Mo2Ag2Cu (I4mm)

The starting structure is that of Ag (Im-3m), with 1/5 of the Ag replaced by Cu and 2/5 of the Ag replaced by Mo in one ordered arrangement.

The geometry is from PBE (420 eV cutoff) under symmetry constraints. Values from the machine-learned potential SevenNet-l3i5 follow a separate relaxation.

Computing times, on virtual CPUs of a shared Intel Xeon (Granite Rapids) server
Method | k-points | One run
PBE | 13×13×13 | 2.8 min on 2 CPUs
r2SCAN | 13×13×13 | 3.2 min on 2 CPUs
SevenNet-l3i5 | n/a | under 1 s on 1 CPU
One run is the wall time to compute the 5-atom cell from scratch, at fixed geometry with those k-points, plus any analysis of its bands, orbitals and charges, which differs between methods.

The density of states is a broadened average over interpolated bands, and can be 20% or more from the value at the Fermi level itself. The k-mesh alone can make changes of about 3% in the density of states, so its trend here is hardly resolved.

The crystal is tetragonal (I4mm). Its primitive cell in extended XYZ format, in Å:
5
Lattice="2.6972 0 0 0 0 -2.6972 1.3486 10.7167 1.3486" pbc="T T T"
Cu 2.697 0.042 0
Mo 1.349 6.494 -1.349
Mo 1.349 1.933 -1.349
Ag 2.697 8.745 0
Ag 2.697 4.219 0

Property | PBE | SevenNet-l3i5
Formation energy (eV/atom) | 0.400 | 0.459
Volume per atom (Å³) | 15.59 | 15.44
Bulk modulus (GPa) | 164 | 175
Density of states at E_F (states/eV per atom) | 0.77 | n/a
Shear modulus (GPa) | 54 | 38
Highest phonon at Γ (cm⁻¹) | 216 | 267

It has no band gap in PBE, and the states at the Fermi level are mainly Mo d.

At 0 K, PBE finds no imaginary vibration at the zone centre, though SevenNet-l3i5 finds a vibration that is very soft or unstable. In PBE it is unstable against its elements.